Computed properties of Pb2Hg2SeTe3 (P-4m2)

Pb2Hg2SeTe3 was built from Cd2Zn2SeTe3 (P-4m2; itself made from ZnTe by substitution) by replacing Cd by Pb, then replacing Zn by Hg.

We optimised the atoms and lattice with plane-wave HSE06 in VASP, keeping the symmetry. We then ran G0W0@r2SCAN (VASP) on the result. For comparison we relaxed it with r2SCAN (VASP).

Computing times, on virtual CPUs of a shared Intel Xeon server
Method | k-points | One run
HSE06 (VASP) | 4×4×1 | 5.2 min on 4 CPUs
r2SCAN (VASP) | 6×6×2 | 4.6 min on 2 CPUs
LAK (VASP) | 6×6×2 | 4.2 min on 4 CPUs
MS1 (VASP) | 6×6×2 | 3.7 min on 2 CPUs
HSEsol (VASP) | 4×4×1 | 1.8 min on 8 CPUs
G0W0@r2SCAN (VASP) | 4×4×1 | 25 min on 16 CPUs
evGW0@r2SCAN (VASP) | 4×4×1 | 30 min on 16 CPUs
One run is the wall time to compute the 8-atom cell from scratch, at fixed geometry with those k-points, plus any analysis of its bands, orbitals and charges, which differs between methods. Semilocal runs correct the energies, forces and stresses of HSE06 (VASP) and HSEsol (VASP) for a coarse k-mesh, and a single run's time leaves them out.

A machine-learned potential finds that this structure, once disturbed, distorts and gains at least 68 meV per atom. The G0W0@r2SCAN gap is rough, as its basis and k-mesh aren't fully converged. Spin-orbit coupling is left out of the properties listed below, though the crystal holds Hg, Pb and Te. The HSE06 k-mesh is coarse, which can put its gap about 0.05 eV off.

data_Pb2Hg2SeTe3
_symmetry_space_group_name_H-M 'P-4m2'
_symmetry_Int_Tables_number 115
_cell_length_a 4.688
_cell_length_b 4.688
_cell_length_c 14.331
_cell_angle_alpha 90
_cell_angle_beta 90
_cell_angle_gamma 90
loop_
_atom_site_label
_atom_site_fract_x
_atom_site_fract_y
_atom_site_fract_z
Hg1 0.5 0 0.4018
Se1 0 0 0.5
Pb1 0 0.5 0.1445
Te1 0.5 0.5 0.2889
Te2 0 0 0

Property | HSE06 | G0W0@r2SCAN | r2SCAN
Band gap (eV) | 1.05 | 0.87 | 0.74
Formation energy (eV/atom) | −0.233 | n/a | −0.209
Volume per atom (Å³) | 39.37 | n/a | 39.45
Harmonic-mean hole mass (m_e) | 0.44 | n/a | 0.44

In HSE06 the gap is indirect; the conduction edge is mainly Pb p. The self-consistent evGW0@r2SCAN in the program VASP gives a band gap of 0.83 eV. PBEsol in the program Quantum ESPRESSO disagrees on the band gap, giving 0.47 eV.

At 0 K, the machine-learned potential PET-OMAD-S finds a vibration that is very soft or unstable.